Relaxed structures: HfPt2SeTe5

In HfPt2SeTe5, one Te atom in 20 (site 4 of 5) was replaced by P, I or Bi. All runs used one cell of 36 atoms, in which the atoms and the lattice relaxed.

HfPt2SeTe5 (P3m1), relaxed in r2SCAN+rVV10 (VASP):
{"group": "P3m1", "cell": {"a": 3.972, "c": 17.74}, "sites": [["Hf", "1b", "1/3", "2/3", 0.3438], ["Pt", "1b", "1/3", "2/3", 0.6795], ["Pt", "1b", "1/3", "2/3", 0.9836], ["Se", "1a", 0, 0, 0.424], ["Te", "1a", 0, 0, 0.0633], ["Te", "1a", 0, 0, 0.7569], ["Te", "1c", "2/3", "1/3", 0.2435], ["Te", "1c", "2/3", "1/3", 0.5996], ["Te", "1c", "2/3", "1/3", 0.906]]}

P substituting for Te (site 4 of 5) in HfPt2SeTe5 (P3m1), 1 in 20, relaxed in PBE+D3(BJ) (VASP):
{"group": "P3m1", "cell": {"a": 7.904, "c": 16.646}, "sites": [["Hf", "1c", "2/3", "1/3", 0.6622], ["Hf", "3d", 0.1663, 0.3327, 0.6597], ["P", "1a", 0, 0, 0.9443], ["Pt", "1c", "2/3", "1/3", 0.0092], ["Pt", "1c", "2/3", "1/3", 0.3216], ["Pt", "3d", 0.1614, 0.3228, 0.0077], ["Pt", "3d", 0.1668, 0.3335, 0.3224], ["Se", "1a", 0, 0, 0.5723], ["Se", "3d", 0.5008, 0.0016, 0.5737], ["Te", "1a", 0, 0, 0.2395], ["Te", "1b", "1/3", "2/3", 0.0907], ["Te", "1b", "1/3", "2/3", 0.4077], ["Te", "1b", "1/3", "2/3", 0.7667], ["Te", "3d", 0.0018, 0.5009, 0.2388], ["Te", "3d", 0.3293, 0.1646, 0.7688], ["Te", "3d", 0.3322, 0.1661, 0.0919], ["Te", "3d", 0.3342, 0.1671, 0.4071], ["Te", "3d", 0.5, 0.0001, 0.9251]]}

I substituting for Te (site 4 of 5) in HfPt2SeTe5 (P3m1), 1 in 20, relaxed in PBE+D3(BJ) (VASP):
{"group": "P3m1", "cell": {"a": 7.937, "c": 16.904}, "sites": [["Hf", "1c", "2/3", "1/3", 0.6534], ["Hf", "3d", 0.1665, 0.3331, 0.656], ["I", "1a", 0, 0, 0.9244], ["Pt", "1c", "2/3", "1/3", 0.0152], ["Pt", "1c", "2/3", "1/3", 0.3226], ["Pt", "3d", 0.1664, 0.3328, 0.323], ["Pt", "3d", 0.1692, 0.3384, 0.0161], ["Se", "1a", 0, 0, 0.5705], ["Se", "3d", 0.0019, 0.5009, 0.5699], ["Te", "1a", 0, 0, 0.2414], ["Te", "1b", "1/3", "2/3", 0.0967], ["Te", "1b", "1/3", "2/3", 0.4062], ["Te", "1b", "1/3", "2/3", 0.7619], ["Te", "3d", 0.0005, 0.5002, 0.9316], ["Te", "3d", 0.0005, 0.5003, 0.2412], ["Te", "3d", 0.3336, 0.1668, 0.4063], ["Te", "3d", 0.334, 0.167, 0.0977], ["Te", "3d", 0.3367, 0.1683, 0.7607]]}

Bi substituting for Te (site 4 of 5) in HfPt2SeTe5 (P3m1), 1 in 20, relaxed in PBE+D3(BJ) (VASP):
{"group": "P3m1", "cell": {"a": 7.944, "c": 16.773}, "sites": [["Bi", "1a", 0, 0, 0.9222], ["Hf", "1c", "2/3", "1/3", 0.6585], ["Hf", "3d", 0.167, 0.334, 0.6575], ["Pt", "1c", "2/3", "1/3", 0.0108], ["Pt", "1c", "2/3", "1/3", 0.3236], ["Pt", "3d", 0.1665, 0.333, 0.3231], ["Pt", "3d", 0.1692, 0.3385, 0.0128], ["Se", "1a", 0, 0, 0.5719], ["Se", "3d", 0.5006, 0.0013, 0.5722], ["Te", "1a", 0, 0, 0.2408], ["Te", "1b", "1/3", "2/3", 0.104], ["Te", "1b", "1/3", "2/3", 0.4067], ["Te", "1b", "1/3", "2/3", 0.7643], ["Te", "3d", 0.0005, 0.5003, 0.2411], ["Te", "3d", 0.0027, 0.5014, 0.9292], ["Te", "3d", 0.3309, 0.1654, 0.0919], ["Te", "3d", 0.3324, 0.1662, 0.7645], ["Te", "3d", 0.3336, 0.1668, 0.4067]]}

Bi substituting for Te (site 4 of 5) in HfPt2SeTe5 (P3m1), 1 in 20, relaxed in r2SCAN+rVV10 (VASP):
{"group": "P3m1", "cell": {"a": 7.958, "c": 17.677}, "sites": [["Bi", "1a", 0, 0, 0.9292], ["Hf", "1c", "2/3", "1/3", 0.6583], ["Hf", "3d", 0.1669, 0.3337, 0.6569], ["Pt", "1c", "2/3", "1/3", 0.0132], ["Pt", "1c", "2/3", "1/3", 0.3217], ["Pt", "3d", 0.1666, 0.3332, 0.3213], ["Pt", "3d", 0.1688, 0.3376, 0.0153], ["Se", "1a", 0, 0, 0.577], ["Se", "3d", 0.5006, 0.0012, 0.5773], ["Te", "1a", 0, 0, 0.2435], ["Te", "1b", "1/3", "2/3", 0.1034], ["Te", "1b", "1/3", "2/3", 0.4008], ["Te", "1b", "1/3", "2/3", 0.7576], ["Te", "3d", 0.001, 0.5005, 0.2435], ["Te", "3d", 0.0033, 0.5016, 0.9359], ["Te", "3d", 0.3304, 0.1652, 0.0893], ["Te", "3d", 0.332, 0.166, 0.7581], ["Te", "3d", 0.3333, 0.1667, 0.4009]]}
